Relaxed structures: Ga6N5P

The amount of O in Ga6N5P was varied, by putting it in place of one N atom (site 3 of 5) in cells of 36 and 12 atoms. In each cell the atoms and the lattice relaxed.

Ga6N5P (P3m1), relaxed in r2SCAN (VASP):
{"group": "P3m1", "cell": {"a": 3.285, "c": 16.295}, "sites": [["Ga", "1b", "1/3", "2/3", 0.3475], ["Ga", "1b", "1/3", "2/3", 0.6623], ["Ga", "1b", "1/3", "2/3", 0.977], ["Ga", "1c", "2/3", "1/3", 0.1908], ["Ga", "1c", "2/3", "1/3", 0.505], ["Ga", "1c", "2/3", "1/3", 0.8194], ["N", "1b", "1/3", "2/3", 0.4676], ["N", "1b", "1/3", "2/3", 0.7828], ["N", "1c", "2/3", "1/3", 0.3103], ["N", "1c", "2/3", "1/3", 0.6253], ["N", "1c", "2/3", "1/3", 0.9401], ["P", "1b", "1/3", "2/3", 0.1217]]}

O substituting for N (site 3 of 5) in Ga6N5P (P3m1), 6.67% O, relaxed in r2SCAN (VASP):
{"group": "P31m", "cell": {"a": 5.722, "c": 16.305}, "sites": [["Ga", "1a", 0, 0, 0.3419], ["Ga", "1a", 0, 0, 0.6631], ["Ga", "1a", 0, 0, 0.9781], ["Ga", "2b", "1/3", "2/3", 0.3455], ["Ga", "2b", "1/3", "2/3", 0.6637], ["Ga", "2b", "1/3", "2/3", 0.9777], ["Ga", "3c", 0, 0.333, 0.8205], ["Ga", "3c", 0, 0.3341, 0.1892], ["Ga", "3c", 0, 0.3457, 0.506], ["N", "1a", 0, 0, 0.7828], ["N", "2b", "1/3", "2/3", 0.4668], ["N", "2b", "1/3", "2/3", 0.7833], ["N", "3c", 0, 0.3327, 0.6251], ["N", "3c", 0, 0.3331, 0.9407], ["N", "3c", 0, 0.3331, 0.3106], ["O", "1a", 0, 0, 0.467], ["P", "1a", 0, 0, 0.1226], ["P", "2b", "1/3", "2/3", 0.1221]]}

O substituting for N (site 3 of 5) in Ga6N5P (P3m1), 6.67% O, relaxed in PBEsol (VASP):
{"group": "P31m", "cell": {"a": 5.696, "c": 16.331}, "sites": [["Ga", "1a", 0, 0, 0.0228], ["Ga", "1a", 0, 0, 0.3371], ["Ga", "1a", 0, 0, 0.6572], ["Ga", "2b", "1/3", "2/3", 0.0234], ["Ga", "2b", "1/3", "2/3", 0.3361], ["Ga", "2b", "1/3", "2/3", 0.6536], ["Ga", "3c", 0, 0.3328, 0.1799], ["Ga", "3c", 0, 0.3345, 0.8096], ["Ga", "3c", 0, 0.3458, 0.4934], ["N", "1a", 0, 0, 0.2175], ["N", "2b", "1/3", "2/3", 0.2169], ["N", "2b", "1/3", "2/3", 0.5329], ["N", "3c", 0, 0.3329, 0.06], ["N", "3c", 0, 0.333, 0.3746], ["N", "3c", 0, 0.3335, 0.6892], ["O", "1a", 0, 0, 0.5323], ["P", "1a", 0, 0, 0.8783], ["P", "2b", "1/3", "2/3", 0.8792]]}

O substituting for N (site 3 of 5) in Ga6N5P (P3m1), 20% O, relaxed in r2SCAN (VASP):
12
Lattice="3.3297 0 0 -1.6648 2.8836 0 0 0 16.348" pbc="T T T"
P 0 1.922 1.988
Ga 1.665 0.961 3.057
N 1.665 0.961 5.046
Ga 0 1.922 5.575
O 0 1.922 7.589
Ga 1.665 0.961 8.304
N 1.665 0.961 10.272
Ga 0 1.922 10.881
N 0 1.922 12.833
Ga 1.665 0.961 13.431
N 1.665 0.961 15.389
Ga 0 1.922 15.984

O substituting for N (site 3 of 5) in Ga6N5P (P3m1), 20% O, relaxed in PBEsol (VASP):
12
Lattice="3.3116 0 0 -1.6558 2.8679 0 0 0 16.3983" pbc="T T T"
P 0 1.912 1.969
Ga 1.656 0.956 3.085
N 1.656 0.956 5.058
Ga 0 1.912 5.607
O 0 1.912 7.624
Ga 1.656 0.956 8.345
N 1.656 0.956 10.313
Ga 0 1.912 10.919
N 0 1.912 12.87
Ga 1.656 0.956 13.463
N 1.656 0.956 15.422
Ga 0 1.912 16.012
